RuNiPtIn (F-43m)

RuNiPtIn was built from RuCoPtAl (F-43m; itself made from RuCoAl2 by substitution) by replacing Co by Ni, then replacing Al by In.

Method
We optimised the atoms and lattice with plane-wave PBEsol in VASP, keeping the symmetry. We then ran the hybrid HSE06 (VASP) and optB88-vdW+SOC (VASP) on the result.

Computing times, on virtual CPUs of a shared Intel Xeon server
Method | k-points | One run
PBEsol (VASP) | 11×11×11 | not given
optB88-vdW+SOC (VASP) | 11×11×11 | not given
r2SCAN (GPAW) | 11×11×11 | 93 s on 8 CPUs
HSE06 (VASP) | 10×10×10 | not given
One run is the wall time to compute the 4-atom cell from scratch, at fixed geometry with those k-points, plus any analysis of its bands, orbitals and charges, which differs between methods. HSE06 (VASP) takes its exact exchange from every second k-point along each axis.

A machine-learned potential finds that this structure, once disturbed, distorts and gains at least 70 meV per atom. HSE06 tends to make a metal's bands too wide and its moments too large, so a GGA is often nearer to measurement. The density of states is a broadened average over interpolated bands, and can be 20% or more from the value at the Fermi level itself. Bulk RuNiPtIn was computed with parallel spins. At its relaxed geometry under PBEsol, the lower of two antiparallel starts ends about 20 meV per magnetic atom higher, and no other order was tried.

Structure
The crystal is cubic (F-43m). Its primitive cell in POSCAR format:
RuNiPtIn
1.0
0 3.0874 3.0874
3.0874 0 3.0874
3.0874 3.0874 0
In Ni Ru Pt
1 1 1 1
Direct
0.25 0.25 0.25
0 0 0
0.5 0.5 0.5
0.75 0.75 0.75

Stability
At 0 K, SOGGA in the program VASP finds no imaginary vibration at the zone centre, though the machine-learned potential MACE-MPA-0 finds it unstable against strain. In PBEsol it is unstable against its elements.

Properties
Formation energy (eV/atom): PBEsol gives 0.099
Spin moment per atom (μB): PBEsol gives 0.37, HSE06 gives 0.62, optB88-vdW+SOC gives 0.29
Volume per atom (Å³): PBEsol gives 14.71
Density of states at E_F (states/eV per atom): PBEsol gives 1.24, HSE06 gives 0.28, optB88-vdW+SOC gives 1.37

It has no band gap in PBEsol, and the states at the Fermi level are mainly Ru d, Ni d and Pt d. It has none in HSE06 either. RPA@PBEsol in the program VASP has no result, as its orbitals don't keep the cell's spin state.